Relaxed structures: ZnSnAs2

The amount of Ta in ZnSnAs2 was varied, by putting it in place of one Zn atom in cells of 40 and 16 atoms. In each cell the atoms and the lattice relaxed.

Ta substituting for Zn in ZnSnAs2 (I-42d), 10% Ta, spin-polarized, relaxed in r2SCAN:
{"group": "I-4", "cell": {"a": 13.177, "c": 11.79}, "sites": [["As", "8g", 0.0387, 0.3548, 0.3751], ["As", "8g", 0.0455, 0.8405, 0.6237], ["As", "8g", 0.0557, 0.8597, 0.1273], ["As", "8g", 0.06, 0.3467, 0.8752], ["As", "8g", 0.2407, 0.7555, 0.3739], ["Sn", "2b", 0, 0, 0.5], ["Sn", "2d", 0, 0.5, 0.75], ["Sn", "8g", 0.1002, 0.6979, 0.9995], ["Sn", "8g", 0.1015, 0.2007, 0.2523], ["Ta", "2a", 0, 0, 0], ["Zn", "2c", 0, 0.5, 0.25], ["Zn", "8g", 0.0979, 0.2036, 0.7486], ["Zn", "8g", 0.1011, 0.7007, 0.4992]]}

Ta substituting for Zn in ZnSnAs2 (I-42d), 10% Ta, spin-polarized, relaxed in PBEsol:
{"group": "I-4", "cell": {"a": 13.117, "c": 11.762}, "sites": [["As", "8g", 0.0377, 0.3556, 0.3752], ["As", "8g", 0.0447, 0.8395, 0.6236], ["As", "8g", 0.0567, 0.8609, 0.1267], ["As", "8g", 0.0611, 0.3463, 0.8752], ["As", "8g", 0.2394, 0.7558, 0.3737], ["Sn", "2b", 0, 0, 0.5], ["Sn", "2d", 0, 0.5, 0.75], ["Sn", "8g", 0.1005, 0.6979, 0.9989], ["Sn", "8g", 0.1013, 0.2006, 0.2523], ["Ta", "2a", 0, 0, 0], ["Zn", "2c", 0, 0.5, 0.25], ["Zn", "8g", 0.0978, 0.2039, 0.7486], ["Zn", "8g", 0.1009, 0.7007, 0.4993]]}

Ta substituting for Zn in ZnSnAs2 (I-42d), 25% Ta, relaxed in r2SCAN:
16
Lattice="2.9516 2.9639 -5.9528 -2.9516 -2.9639 -5.9528 -5.9275 5.9521 0" pbc="T T T"
As -1.353 1.496 -10.425
As -4.655 4.48 -10.421
Ta -5.921 2.982 -8.902
Sn -2.97 5.946 -8.911
As 1.452 1.622 -7.466
As -1.464 4.318 -7.466
As -4.433 1.694 -7.415
As -7.409 4.27 -7.415
Zn -2.858 2.988 -5.958
Zn 2.846 2.952 -5.958
Sn -0.035 5.93 -5.94
Sn -5.905 5.962 -5.94
As -1.611 1.48 -4.472
As -4.236 4.448 -4.468
Zn -2.958 0.006 -3.002
Sn -0.006 2.97 -2.992

Ta substituting for Zn in ZnSnAs2 (I-42d), 25% Ta, relaxed in PBEsol:
16
Lattice="2.9364 2.9459 -5.9382 -2.9364 -2.9459 -5.9382 -5.9067 5.9255 0" pbc="T T T"
As -1.347 1.499 -10.4
As -4.661 4.487 -10.402
Ta -5.898 2.971 -8.889
Sn -2.962 5.917 -8.878
As 1.439 1.633 -7.45
As -4.422 1.707 -7.391
As -7.375 4.235 -7.391
As -1.456 4.276 -7.45
Zn 2.816 2.95 -5.945
Zn -2.833 2.959 -5.945
Sn -5.864 5.927 -5.92
Sn -0.059 5.907 -5.92
As -1.607 1.463 -4.461
As -4.199 4.402 -4.464
Zn -2.945 0.008 -3.002
Sn -0.008 2.954 -2.979
